Orthorhombic Li2SrTaNbS7 from first principles

Li2SrTaNbS7 was modelled from Li2SrNb2O7 (I4/mmm) by making a 1 + 1 superlattice of Nb and Ta (001) planes, then rearranging the Ta and Nb atoms into a pattern of space group Cmmm, then replacing O by S.

Method
VASP relaxed the cell in PBEsol, with PBE PAW potentials (Li_sv, S, Sr_sv, Nb_sv, Ta_pv), a 520 eV cutoff, Gaussian smearing of 0.02 eV. A copy was also relaxed with the machine-learned potential MACE-MPA-0.

Computing times, on virtual CPUs of a shared server
Method | k-points | One run
PBEsol (VASP) | 3×3×3 | 6.2 min on 2 CPUs
SCAN (VASP) | 3×3×3 | 7.4 min on 4 CPUs
HSE03 (VASP) | 2×2×2 | 10 min on 16 CPUs
MACE-MPA-0 | n/a | under 1 s on 1 CPU
One run is the wall time to compute the 24-atom cell from scratch, at fixed geometry with those k-points, plus any analysis of its bands, orbitals and charges, which differs between methods.

A machine-learned potential finds that this structure, once disturbed, distorts and gains at least 54 meV per atom. The formation energy's elemental references include the S8 molecule.

Structure
Orthorhombic, Cmmm (No. 65), with a = 6.857 Å, b = 20.052 Å, c = 6.852 Å
Li 8m (1/4, 1/4, 0.251)
S 16r (0.249, 0.1133, 0.251), 4i (0, 0.2620, 0), 4j (0, 0.2384, 1/2), 2b (0, 1/2, 0), 2d (0, 0, 1/2)
Sr 2a (0, 0, 0), 2c (0, 1/2, 1/2)
Ta 4j (0, 0.1229, 1/2)
Nb 4i (0, 0.3772, 0)

Li has 6 S at 2.43 to 2.74 Å; Ta has 6 S at 2.31 to 2.46 Å; Nb has 6 S at 2.31 to 2.46 Å.

Properties
Formation energy (eV/atom): PBEsol gives −1.141, MACE-MPA-0 gives −1.106
Volume per atom (Å³): PBEsol gives 19.63, MACE-MPA-0 gives 22.00

It has no band gap in PBEsol.

Stability
At 0 K, MACE-MPA-0 finds it unstable, with imaginary vibration at the zone centre (down to 118i cm⁻¹).